Computed properties of Zn8N4H3F (C222)

This crystal was built from Mg2NF (I41/amd) by replacing Mg by Zn, then replacing 75% of the F by H in an ordered pattern.

How was it computed?
HSE06: hybrid DFT (VASP), gave the structure
r2SCAN: meta-GGA DFT (VASP), relaxed for itself
PET-MAD-S 1.6: machine-learned potential, relaxed for itself

Computing times, on virtual CPUs of a shared AMD EPYC server
Method | k-points | One run
HSE06 (VASP) | 3×3×3 | not given
r2SCAN (VASP) | 4×5×5 | not given
GLLB-SC (GPAW) | 4×5×5 | 5.4 min on 2 CPUs
MS1 (VASP) | 4×5×5 | not given
r2SCANh (VASP) | 2×3×3 | not given
PET-MAD-S 1.6 | n/a | under 1 s on 1 CPU
One run is the wall time to compute the 16-atom cell from scratch, at fixed geometry with those k-points, plus any analysis of its bands, orbitals and charges, which differs between methods. Semilocal runs correct the energies, forces and stresses of HSE06 (VASP) for a coarse k-mesh, and a single run's time leaves them out.

A machine-learned potential finds that this structure, once disturbed, distorts and gains at least 112 meV per atom. The HSE06 k-mesh is coarse, which can put its gap about 0.05 eV off.

What does the calculation predict?
Band gap (eV): HSE06 gives 1.92, r2SCAN gives 1.28
Formation energy (eV/atom): HSE06 gives −0.090, r2SCAN gives −0.165, PET-MAD-S 1.6 gives −0.177
Volume per atom (Å³): HSE06 gives 10.62, r2SCAN gives 10.49, PET-MAD-S 1.6 gives 10.44
Harmonic-mean electron mass (m_e): r2SCAN gives 0.284

In HSE06 the gap is indirect. LDA in the program GPAW disagrees on the band gap, giving 0.75 eV. MS1 in the program VASP disagrees on the formation energy, giving 0.036 eV/atom.

What is known of its stability?
At 0 K, PET-MAD-S 1.6 finds it unstable, with imaginary vibration at the zone centre (down to 60i cm⁻¹).

Where are the atoms?
data_Zn8N4H3F
_symmetry_space_group_name_H-M 'C222'
_symmetry_Int_Tables_number 21
_cell_length_a 5.726
_cell_length_b 10.333
_cell_length_c 5.743
_cell_angle_alpha 90
_cell_angle_beta 90
_cell_angle_gamma 90
loop_
_atom_site_label
_atom_site_fract_x
_atom_site_fract_y
_atom_site_fract_z
N1 0 0 0
N2 0 0.5 0.5
N3 0.25 0.25 0.2367
H1 0.25 0.25 0.7239
H2 0 0.5 0
F1 0 0 0.5
Zn1 0.2615 0.0414 0.2394
Zn2 0 0.208 0
Zn3 0 0.2886 0.5